Relaxed structures: YPb2TaO6

In YPb2TaO6 at 12 GPa, every Y atom was replaced by Ti, In, La or Bi. Each began in the structure of YPb2TaO6, and the atoms and the lattice relaxed at 12 GPa within its symmetry.

TiPb2TaO6 (P4/mmm), at 12 GPa, spin-polarized, relaxed in PBE (VASP):
{"group": "P4/mmm", "cell": {"a": 3.956, "c": 7.911}, "sites": [["O", "2e", 0, 0.5, 0.5], ["O", "2f", 0, 0.5, 0], ["O", "2h", 0.5, 0.5, 0.251], ["Pb", "2g", 0, 0, 0.2713], ["Ta", "1c", 0.5, 0.5, 0], ["Ti", "1d", 0.5, 0.5, 0.5]]}

InPb2TaO6 (P4/mmm), at 12 GPa, relaxed in PBE (VASP):
{"group": "P4/mmm", "cell": {"a": 4.039, "c": 8.161}, "sites": [["In", "1d", 0.5, 0.5, 0.5], ["O", "2e", 0, 0.5, 0.5], ["O", "2f", 0, 0.5, 0], ["O", "2h", 0.5, 0.5, 0.237], ["Pb", "2g", 0, 0, 0.2769], ["Ta", "1c", 0.5, 0.5, 0]]}

LaPb2TaO6 (P4/mmm), at 12 GPa, relaxed in PBE (VASP):
{"group": "P4/mmm", "cell": {"a": 4.232, "c": 8.471}, "sites": [["La", "1d", 0.5, 0.5, 0.5], ["O", "2e", 0, 0.5, 0.5], ["O", "2f", 0, 0.5, 0], ["O", "2h", 0.5, 0.5, 0.2239], ["Pb", "2g", 0, 0, 0.2635], ["Ta", "1c", 0.5, 0.5, 0]]}
